TiPt2NiSi4 (Pm)

The starting structure is that of NiSi (Pnma), with 1/2 of the Ni replaced by Pt and 1/4 of the Ni replaced by Ti in one ordered arrangement.

The geometry is from PBE (Quantum ESPRESSO, 70 Ry cutoff) under symmetry constraints. Values from the machine-learned potential MACE-MPA-0 follow a separate relaxation.

Computing times, on virtual CPUs of a shared server
Method | k-points | One run
PBE (Quantum ESPRESSO) | 6×10×6 | 7.3 min on 8 CPUs
SCAN (VASP) | 6×10×6 | not given
MACE-MPA-0 | n/a | 1.1 s on 1 CPU
One run is the wall time to compute the 8-atom cell from scratch, at fixed geometry with those k-points, plus any analysis of its bands, orbitals and charges, which differs between methods.

The density of states is a broadened average over interpolated bands, and can be 20% or more from the value at the Fermi level itself. The properties listed below are for a state with no moment on Ni. The k-mesh alone can make changes of about 3% in the density of states, so its trend here is hardly resolved.

{"space_group": "Pm (No. 6)", "abc_angstrom": [5.51, 3.51, 6.124], "angles": [90, 90.82, 90], "sites": [["Si", "1b", 0.8188, 0.5, 0.4435], ["Si", "1a", 0.1758, 0, 0.5838], ["Si", "1b", 0.3507, 0.5, 0.0593], ["Si", "1a", 0.6618, 0, 0.903], ["Ti", "1a", 0.0085, 0, 0.1917], ["Ni", "1b", 0.4895, 0.5, 0.6934], ["Pt", "1a", 0.5014, 0, 0.3025], ["Pt", "1b", 0.9935, 0.5, 0.8228]]}

At 0 K, MACE-MPA-0 finds no imaginary vibration in a supercell of 16 atoms.

Method | Formation energy (eV/atom) | Volume per atom (Å³) | Bulk modulus (GPa) | Density of states at E_F (states/eV per atom)
PBE | −0.547 | 14.80 | n/a | 0.57
MACE-MPA-0 | −0.580 | 14.62 | 152 | n/a

It has no band gap in PBE.